Monoclinic ReFeB8 from first principles

This crystal was modelled from CrFeB8 (C2/m; itself made from MnB4 by substitution) by replacing Cr by Re.

PBE: plane-wave DFT (VASP), gave the structure
PET-OMat-S: machine-learned potential, relaxed for itself

Computing times, on virtual CPUs of a shared server
Method | k-points | One run
PBE (VASP) | 12×12×5 | not given
r2SCAN (GPAW) | 12×12×5 | 6.2 min on 8 CPUs
PET-OMat-S | n/a | under 1 s on 1 CPU
One run is the wall time to compute the 10-atom cell from scratch, at fixed geometry with those k-points, plus any analysis of its bands, orbitals and charges, which differs between methods.

A machine-learned potential finds that this structure, once disturbed, distorts and gains at least 20 meV per atom. The density of states is a broadened average over interpolated bands, and can be 20% or more from the value at the Fermi level itself. The properties listed below are for a state with no moment on Fe.

Monoclinic, C2/m (No. 12), with a = 7.313 Å, b = 3.029 Å, c = 7.249 Å, β = 98.0°
B 4i (0.070, 0, 0.239), 4i (0.274, 0, 0.438), 4i (0.433, 0, 0.286), 4i (0.228, 0, 0.083)
Re 2b (0, 1/2, 0)
Fe 2c (0, 0, 1/2)

Method | Formation energy (eV/atom) | Volume per atom (Å³) | Bulk modulus (GPa) | Density of states at E_F (states/eV per atom)
PBE | −0.079 | 7.95 | n/a | 0.24
PET-OMat-S | −0.086 | 7.89 | 269 | n/a

It has no band gap in PBE, and the states at the Fermi level are mainly Fe d and B p.

At 0 K, PET-OMat-S finds it unstable, with imaginary vibration in a supercell of 40 atoms (down to 197i cm⁻¹).